Relaxed structures: MgHgSe2

In MgHgSe2, one Hg atom in 8 was replaced by Ag or Cd. All runs used one cell of 32 atoms, in which the atoms and the lattice relaxed.

MgHgSe2 (P21/m), relaxed in HSE06:
{"group": "P2_1/m", "cell": {"a": 4.049, "b": 6.924, "c": 7.097, "beta": 91.37}, "sites": [["Hg", "2e", 0.4029, 0.25, 0.4778], ["Mg", "2a", 0, 0, 0], ["Se", "2e", 0.0598, 0.75, 0.289], ["Se", "2e", 0.4999, 0.75, 0.8713]]}

Ag substituting for Hg in MgHgSe2 (P21/m), 1 in 8, relaxed in r2SCAN:
32
Lattice="-0.104 6.8777 7.1752 -0.104 -6.8777 7.1752 7.9763 -6.8777 0.0125" pbc="T T T"
Se 5.973 -5.158 0.916
Se 0.019 -1.703 2.062
Se 4.018 -1.696 2.069
Hg 5.957 -5.158 3.441
Hg 2.043 -1.593 3.734
Hg 6.035 -8.596 3.762
Hg 6.035 -1.72 3.762
Se 3.925 -5.158 5.074
Se -0.048 1.719 5.13
Se 5.885 -8.6 6.276
Se 1.897 -1.703 6.253
Se 5.885 -1.717 6.276
Mg -0.066 -6.854 7.173
Mg 7.856 -6.871 7.192
Mg 3.838 -6.849 7.173
Mg -0.066 -3.463 7.173
Mg 3.838 -3.468 7.173
Mg 7.856 -3.445 7.192
Mg 3.872 0 7.187
Mg 3.872 3.439 7.187
Se 1.889 -5.158 8.095
Se 5.86 -5.158 8.117
Se 1.878 1.719 8.12
Se -0.085 -1.736 9.237
Se 3.914 -1.743 9.244
Ag 1.732 -5.158 10.604
Hg 5.623 -5.158 10.631
Hg 1.752 1.719 10.645
Hg 1.939 -1.846 10.909
Se 3.683 -5.158 12.295
Se 7.714 -5.158 12.267
Se 1.793 -1.736 13.428

Ag substituting for Hg in MgHgSe2 (P21/m), 1 in 8, relaxed in PBEsol:
32
Lattice="-0.095 6.8498 7.1057 -0.095 -6.8498 7.1057 7.9386 -6.8498 0.0218" pbc="T T T"
Se 5.944 -5.137 0.893
Se 0.005 -1.688 2.049
Se 3.986 -1.686 2.059
Hg 5.962 -5.137 3.409
Hg 5.977 -8.559 3.735
Hg 5.977 -1.715 3.735
Hg 2.007 -1.554 3.701
Se 3.934 -5.137 5.026
Se -0.015 1.712 5.069
Se 5.866 -8.565 6.241
Se 1.897 -1.694 6.211
Se 5.866 -1.709 6.241
Mg -0.059 -6.827 7.1
Mg 3.838 -6.824 7.105
Mg 7.832 -6.844 7.135
Mg 3.838 -3.451 7.105
Mg -0.059 -3.448 7.1
Mg 7.832 -3.431 7.135
Mg 3.861 0.002 7.121
Mg 3.861 3.423 7.121
Se 1.891 -5.137 8.013
Se 5.846 -5.137 8.031
Se 1.878 1.712 8.032
Se -0.09 -1.737 9.155
Se 3.891 -1.739 9.165
Ag 1.756 -5.137 10.495
Hg 5.634 -5.137 10.539
Hg 1.787 1.712 10.549
Hg 1.912 -1.871 10.807
Se 3.677 -5.137 12.166
Se 7.704 -5.137 12.152
Se 1.802 -1.731 13.317

Ag substituting for Hg in MgHgSe2 (P21/m), 1 in 8, relaxed in HSE06:
32
Lattice="-0.0661 6.9485 7.1486 -0.0661 -6.9485 7.1486 7.9727 -6.9485 0.0546" pbc="T T T"
Mg 3.99 -3.475 0.033
Se 5.979 -5.211 0.968
Se -0.001 -1.723 2.047
Se 3.996 -1.715 2.076
Hg 6.037 -5.211 3.487
Hg 1.998 -1.628 3.718
Hg 5.988 -8.689 3.766
Hg 5.988 -1.734 3.766
Se 3.965 -5.211 5.086
Se 0.007 1.737 5.118
Se 1.935 -1.717 6.237
Se 5.922 -8.686 6.28
Se 5.922 -1.736 6.28
Mg -0.025 -6.923 7.144
Mg -0.025 -3.499 7.144
Mg 3.865 -6.922 7.169
Mg 7.896 -6.945 7.204
Mg 3.865 -3.501 7.169
Mg 7.896 -3.477 7.204
Mg 3.924 0.001 7.182
Se 1.911 -5.211 8.068
Se 5.885 -5.211 8.11
Se 1.916 1.737 8.106
Se -0.067 -1.751 9.195
Se 3.93 -1.759 9.225
Ag 1.877 -5.211 10.582
Hg 5.731 -5.211 10.622
Hg 1.86 1.737 10.627
Hg 1.932 -1.846 10.866
Se 3.787 -5.211 12.298
Se 7.789 -5.211 12.262
Se 1.869 -1.757 13.385

Cd substituting for Hg in MgHgSe2 (P21/m), 1 in 8, relaxed in r2SCAN:
32
Lattice="-0.1447 6.8574 7.1342 -0.1447 -6.8574 7.1342 8.0858 -6.8574 -0.0322" pbc="T T T"
Mg 8.072 -6.853 -0.023
Se 6.041 -5.143 0.886
Se 4.237 -1.707 2.047
Se 0.193 -1.724 2.063
Hg 5.645 -5.143 3.382
Cd 1.679 1.714 3.447
Hg 6.399 -8.574 3.722
Hg 2.355 -1.744 3.733
Se 3.717 -5.143 5.035
Se 7.78 -5.143 5.01
Se 5.907 -8.571 6.193
Se 1.866 -1.713 6.206
Se 5.907 -1.715 6.193
Mg 7.927 -10.29 7.111
Mg 3.849 -6.844 7.119
Mg 7.904 -6.849 7.082
Mg 3.849 -3.442 7.119
Mg 7.904 -3.437 7.082
Mg 3.878 -0.003 7.129
Mg 3.878 3.432 7.129
Se 5.888 -5.143 8.013
Se 1.854 1.714 8.029
Se 1.842 -5.143 8.06
Se 0.049 -1.704 9.197
Se 4.093 -1.721 9.181
Hg 5.512 -5.143 10.503
Hg 1.436 1.714 10.517
Hg 6.254 -8.57 10.856
Hg 2.21 -1.684 10.867
Se 3.594 -5.143 12.184
Se 7.618 -5.143 12.168
Se 1.721 -1.716 13.34

Cd substituting for Hg in MgHgSe2 (P21/m), 1 in 8, relaxed in PBEsol:
32
Lattice="-0.1326 6.8227 7.065 -0.1326 -6.8227 7.065 8.0524 -6.8227 -0.0188" pbc="T T T"
Se 6.017 -5.117 0.865
Se 4.232 -1.699 2.047
Se 0.204 -1.714 2.056
Hg 5.651 -5.117 3.355
Cd 1.681 1.706 3.404
Hg 6.353 -8.53 3.696
Hg 2.326 -1.734 3.7
Se 3.71 -5.117 4.981
Se 7.753 -5.117 4.966
Se 5.893 -8.527 6.166
Se 1.868 -1.704 6.172
Se 5.893 -1.707 6.166
Mg 7.888 -6.816 7.03
Mg 7.888 -3.418 7.03
Mg 7.906 -10.237 7.052
Mg 3.852 -6.812 7.055
Mg 3.852 -3.422 7.055
Mg 3.874 -0.003 7.065
Mg 7.906 0.003 7.052
Mg 3.874 3.414 7.065
Se 5.878 -5.117 7.926
Se 1.859 1.706 7.936
Se 1.848 -5.117 7.962
Se 0.071 -1.697 9.121
Se 4.099 -1.712 9.112
Hg 5.516 -5.117 10.409
Hg 1.471 1.706 10.422
Hg 6.22 -8.526 10.761
Hg 2.193 -1.677 10.765
Se 3.589 -5.117 12.063
Se 7.599 -5.117 12.05
Se 1.736 -1.707 13.237

Cd substituting for Hg in MgHgSe2 (P21/m), 1 in 8, relaxed in HSE06:
32
Lattice="-0.1439 6.9176 7.1004 -0.1439 -6.9176 7.1004 8.0958 -6.9176 -0.0309" pbc="T T T"
Se 6.037 -5.188 0.884
Se 4.243 -1.721 2.035
Se 0.194 -1.735 2.051
Hg 5.666 -5.188 3.379
Cd 1.679 1.729 3.439
Hg 6.392 -8.65 3.69
Hg 2.343 -1.756 3.7
Se 3.725 -5.188 5.014
Se 7.786 -5.188 4.998
Se 5.931 -8.647 6.164
Se 1.884 -1.727 6.175
Se 5.931 -1.729 6.164
Mg 7.939 -10.381 7.075
Mg 3.858 -6.904 7.085
Mg 7.917 -6.91 7.055
Mg 3.858 -3.472 7.085
Mg 7.917 -3.466 7.055
Mg 3.886 -0.003 7.096
Mg 7.939 0.004 7.075
Mg 3.886 3.462 7.096
Se 1.835 -5.188 8.017
Se 5.885 -5.188 7.98
Se 1.846 1.729 7.995
Se 4.099 -1.737 9.136
Se 0.05 -1.724 9.151
Hg 5.524 -5.188 10.469
Hg 1.454 1.729 10.484
Hg 6.248 -8.644 10.79
Hg 2.199 -1.703 10.8
Se 3.598 -5.188 12.132
Se 7.629 -5.188 12.111
Se 1.74 -1.732 13.276
